Relaxed structures: CoPdNiSi6

In CoPdNiSi6, every Pd atom was replaced by Ru, Ir or Pt. Each began in the structure of CoPdNiSi6, and the atoms and the lattice relaxed within its symmetry.

CoPdNiSi6 (P3m1), relaxed in OFR2 (VASP):
{"group": "P3m1", "cell": {"a": 3.822, "c": 9.707}, "sites": [["Co", "1a", 0, 0, 0.0068], ["Ni", "1b", "1/3", "2/3", 0.3271], ["Pd", "1c", "2/3", "1/3", 0.6662], ["Si", "1a", 0, 0, 0.2401], ["Si", "1a", 0, 0, 0.7749], ["Si", "1b", "1/3", "2/3", 0.0833], ["Si", "1b", "1/3", "2/3", 0.564], ["Si", "1c", "2/3", "1/3", 0.4062], ["Si", "1c", "2/3", "1/3", 0.9314]]}

CoRuNiSi6 (P3m1), unstable to distortion according to a learned potential, relaxed in OFR2 (VASP):
{"group": "P3m1", "cell": {"a": 3.818, "c": 9.533}, "sites": [["Co", "1a", 0, 0, 0.0094], ["Ni", "1b", "1/3", "2/3", 0.3251], ["Ru", "1c", "2/3", "1/3", 0.6641], ["Si", "1a", 0, 0, 0.2463], ["Si", "1a", 0, 0, 0.7713], ["Si", "1b", "1/3", "2/3", 0.0785], ["Si", "1b", "1/3", "2/3", 0.5708], ["Si", "1c", "2/3", "1/3", 0.4083], ["Si", "1c", "2/3", "1/3", 0.9263]]}

CoIrNiSi6 (P3m1), relaxed in OFR2 (VASP):
{"group": "P3m1", "cell": {"a": 3.847, "c": 9.508}, "sites": [["Co", "1a", 0, 0, 0.0078], ["Ir", "1c", "2/3", "1/3", 0.665], ["Ni", "1b", "1/3", "2/3", 0.3265], ["Si", "1a", 0, 0, 0.2454], ["Si", "1a", 0, 0, 0.7704], ["Si", "1b", "1/3", "2/3", 0.0788], ["Si", "1b", "1/3", "2/3", 0.5704], ["Si", "1c", "2/3", "1/3", 0.4065], ["Si", "1c", "2/3", "1/3", 0.9292]]}

CoPtNiSi6 (P3m1), relaxed in OFR2 (VASP):
{"group": "P3m1", "cell": {"a": 3.835, "c": 9.694}, "sites": [["Co", "1a", 0, 0, 0.0068], ["Ni", "1b", "1/3", "2/3", 0.3273], ["Pt", "1c", "2/3", "1/3", 0.6659], ["Si", "1a", 0, 0, 0.2405], ["Si", "1a", 0, 0, 0.7748], ["Si", "1b", "1/3", "2/3", 0.0829], ["Si", "1b", "1/3", "2/3", 0.5642], ["Si", "1c", "2/3", "1/3", 0.4046], ["Si", "1c", "2/3", "1/3", 0.933]]}
